HfZr5Ti4Si6 (Amm2)

The starting structure is that of Zr3Ti2Si3 (P6_3/mcm), with 1/6 of the Zr replaced by Hf in one ordered arrangement.

Structure relaxed by PBE in the program GPAW. Relaxed separately: the machine-learned potential PET-OMAD-S.

Computing times, on virtual CPUs of a shared server
Method | k-points | One run
PBE (GPAW) | 6×5×5 | 4.7 min on 8 CPUs
PET-OMAD-S | n/a | under 1 s on 1 CPU
One run is the wall time to compute the 16-atom cell from scratch, at fixed geometry with those k-points, plus any analysis of its bands, orbitals and charges, which differs between methods.

The density of states is a broadened average over interpolated bands, and can be 20% or more from the value at the Fermi level itself.

The crystal is orthorhombic (Amm2). Its primitive cell in POSCAR format:
HfZr5Ti4Si6
1.0
-5.3216 0 0
0 -6.7384 3.9008
0 6.7384 3.9008
Si Ti Zr Hf
6 4 5 1
Direct
0 0.6015 0.6015
0 0.3978 0.0006
0 0.0006 0.3978
0.5 0.3975 0.3975
0.5 0.6019 0.9999
0.5 0.9999 0.6019
0.2499 0.3333 0.6667
0.2499 0.6667 0.3333
0.7501 0.6667 0.3333
0.7501 0.3333 0.6667
0 0.7493 0.0002
0 0.0002 0.7493
0.5 0.747 0.747
0.5 0.251 0.0005
0.5 0.0005 0.251
0 0.2526 0.2526

Property | Method and value
Formation energy (eV/atom) | PBE gives −0.856, PET-OMAD-S gives −0.903
Volume per atom (Å³) | PBE gives 17.48, PET-OMAD-S gives 17.02
Bulk modulus (GPa) | PET-OMAD-S gives 124
Density of states within 0.4 eV of E_F (states/eV per atom) | PBE gives 0.60

It has no band gap in PBE, and the states at the Fermi level are mainly Ti d and Zr d.

At 0 K, PET-OMAD-S finds no imaginary vibration in a supercell of 32 atoms.